Crystal record: Sr2CoZnO2S2 (P3m1)

Sr2CoZnO2S2 was built from Sr2CoZnO2Se2 (P3m1) by replacing Se by S.

HSE06: hybrid DFT (VASP), gave the structure
r2SCAN: meta-GGA DFT (VASP), relaxed for itself
LDA+U: local-orbital DFT (SIESTA; U = 3.5 eV on Co 3d), relaxed for itself

Computing times, on virtual CPUs of a shared Intel Xeon server
Method | k-points | One run
HSE06 (VASP) | 3×3×1 | not given
r2SCAN (VASP) | 11×11×4 | not given
LDA+U (SIESTA) | 11×11×4 | 2.6 min on 4 CPUs
PBE0 (VASP) | 4×4×2 | not given
PBEsol+DMFT (w2dynamics) | 10×10×4 | not given
One run is the wall time to compute the 8-atom cell from scratch, at fixed geometry with those k-points, plus any analysis of its bands, orbitals and charges, which differs between methods. Semilocal runs correct the energies, forces and stresses of HSE06 (VASP) and PBE0 (VASP) for a coarse k-mesh, and a single run's time leaves them out. DMFT's k-points and times are for primitive cells, which can have fewer atoms, and one run covers its bands and all the iterations of its loop.

The formation energy's elemental references include the S8 molecule. The HSE06 k-mesh is coarse, which can put its gap about 0.1 eV off. The spins were started parallel, and another order may lie lower.

The crystal is trigonal (P3m1). Its primitive cell in JSON:
{"lattice_angstrom": [[3.9213, 0.0, 0.0], [-1.9606, 3.3959, 0.0], [0.0, 0.0, 11.5514]], "species": ["O", "O", "Co", "Zn", "S", "S", "Sr", "Sr"], "fractional": [[0.6667, 0.3333, 0.0633], [0.6667, 0.3333, 0.5589], [0.6667, 0.3333, 0.2246], [0.6667, 0.3333, 0.7228], [0.0, 0.0, 0.2934], [0.3333, 0.6667, 0.7988], [0.0, 0.0, 0.9947], [0.3333, 0.6667, 0.489]]}

At 0 K, the machine-learned potential MACE-MPA-0 finds no imaginary vibration in a supercell of 32 atoms.

Property | HSE06 | r2SCAN | LDA+U
Band gap (eV) | 3.15 | 1.28 | n/a
Formation energy (eV/atom) | −1.961 | −1.958 | n/a
Spin moment per atom (μB) | 0.38 | 0.37 | 0.38
Volume per atom (Å³) | 19.23 | 18.94 | 17.72
Harmonic-mean electron mass (m_e) | n/a | 2.152 | n/a

In HSE06 the valence edge is mainly S p and Co d. LDA in the program VASP disagrees on the band gap, giving 0.04 eV. PBEsol in the program GPAW disagrees on the band gap, giving 0.08 eV. Dynamical mean-field theory (PBEsol+DMFT in w2dynamics; U = 8.1 eV and J = 0.88 eV on Co d; a static U of 8 eV on O p and 3 eV on S p) describes the paramagnet at 600 K. Such results depend on U and J, and a gap is typically 0.6 eV off. The paramagnet is an insulator, whose states are 66% Co d just below the gap and 68% just above. It has a gap of about 2.6 eV and unscreened d moments of up to 2.8 μB.